Computed properties of SrMgSe2 (R3m)

This crystal was built from CaMgSe2 (R3m) by replacing Ca by Sr.

We optimised the atoms and lattice with plane-wave r2SCAN in VASP, keeping the symmetry. We then ran the hybrid HSE06 (VASP) on the result.

Computing times, on virtual CPUs of a shared Intel Xeon server
Method | k-points | One run
r2SCAN (VASP) | 9×9×9 | not given
MS2 (VASP) | 9×9×9 | not given
TASK (GPAW) | 9×9×9 | 6.3 min on 2 CPUs
HSE06 (VASP) | 5×5×5 | not given
HSE12s (VASP) | 5×5×5 | not given
HSE06+BSE (VASP) | 8×8×8 | not given
One run is the wall time to compute the 4-atom cell from scratch, at fixed geometry with those k-points, plus any analysis of its bands, orbitals and charges, which differs between methods. The time of a method with +BSE in its name includes its semilocal bands and screening, but not the run whose gap it borrows.

A mobility here is the drift mobility that phonons alone allow, with no impurities, defects or alloy disorder; a Hall mobility can be 0.6 to 2 times that. It is from the Boltzmann equation at the r2SCAN geometry, with bands fitted to a separate HSE06 run and spin–orbit coupling added. The phonons and couplings are PBEsol's, as the program for them takes no meta-GGA. The phonons are adjusted to match the speeds of sound and zone-centre vibrations of r2SCAN (VASP), and PBEsol's permittivity is lowered by a rule tuned to measured ones. In tests with r2SCAN the mobility was 0.7 to 1.2 times the highest measured one for the purest crystals (Si, Ge, GaAs and InP). Across 33 crystals this ratio was typically 1.3, as it was with PBEsol, and between 0.8 and 5 in four cases out of five. A change of under about 10% can be numerical. For electrons, two kinds of valley lie so close in energy that HSE06's usual error could change the mobility greatly.

Method | Band gap (eV) | Formation energy (eV/atom) | Volume per atom (Å³) | Electron mobility at 300 K (mean over directions), in cm²/(V s)
r2SCAN | 2.64 | −1.794 | 25.38 | 37.7
HSE06 | 3.02 | n/a | n/a | n/a

In r2SCAN the valence edge is mainly Se p. TASK in the program GPAW disagrees on the band gap, giving 3.78 eV. Excitons were added by the Bethe-Salpeter equation (HSE06+BSE, in VASP), on r2SCAN bands moved rigidly to the gap of HSE06. The equation's k-mesh and limited bands can put its refractive index 5% off, or 10% near the absorption edge. HSE06's gap is often 1 to 3 eV too narrow in a wide-gap crystal, and about 1 eV in a thin film, which puts the excitons too low by as much, and an index up to 15% too high. In HSE06+BSE, the mean refractive index at 589 nm is 2.70.

At 0 K, r2SCAN finds no imaginary vibration at the zone centre.

The crystal is trigonal (R3m). Its primitive cell in POSCAR format:
SrMgSe2
1.0
-4.0789 0 0
2.0394 -3.5324 0
2.0394 1.1775 7.0456
Mg Sr Se
1 1 2
Direct
0.6619 0.8309 0.4928
0.0006 0.0003 0.0009
0.8556 0.4278 0.2834
0.4747 0.2373 0.712